La4HfZr2O12 (R-3)

This crystal was modelled from La4Ti3O12 (R-3) by replacing Ti by Zr, then replacing 33.3% of the Zr by Hf in an ordered pattern.

Method
The geometry is from PBEsol (GPAW, 800 eV cutoff) under symmetry constraints. Single-point runs followed with LAK (VASP) and PBE (VASP). Values from the machine-learned potential MACE-MPA-0 follow a separate relaxation.

Computing times, on virtual CPUs of a shared server
Method | k-points | One run
PBEsol (GPAW) | 4×4×4 | 87 min on 8 CPUs
PBE (VASP) | 4×4×4 | not given
LAK (VASP) | 4×4×4 | not given
PBEsol0 (VASP) | 2×2×2 | not given
MACE-MPA-0 | n/a | under 1 s on 1 CPU
One run is the wall time to compute the 19-atom cell from scratch, at fixed geometry with those k-points, plus any analysis of its bands, orbitals and charges, which differs between methods.

Properties
Band gap (eV): LAK gives 4.82, PBE gives 4.14
Formation energy (eV/atom): PBEsol gives −3.538, MACE-MPA-0 gives −3.620
Volume per atom (Å³): PBEsol gives 13.46, MACE-MPA-0 gives 13.98
Bulk modulus (GPa): MACE-MPA-0 gives 139
Harmonic-mean electron mass (m_e): PBE gives 1.473
Harmonic-mean hole mass (m_e): PBE gives 1.13

Stability
At 0 K, MACE-MPA-0 finds no imaginary vibration in a supercell of 76 atoms.

Structure
Trigonal, R-3 (No. 148, hexagonal axes), with a = 5.794 Å, c = 26.393 Å
O 18f (0.0647, 0.3126, 0.2099), 18f (0.0848, 0.3365, 0.0423)
Hf 3a (0, 0, 0)
Zr 6c (0, 0, 0.4247)
La 6c (0, 0, 0.1386), 6c (0, 0, 0.2825)

La has 6 O at 2.40 to 2.53 Å; Hf has 6 O at 2.08 Å; Zr has 6 O at 2.04 to 2.16 Å.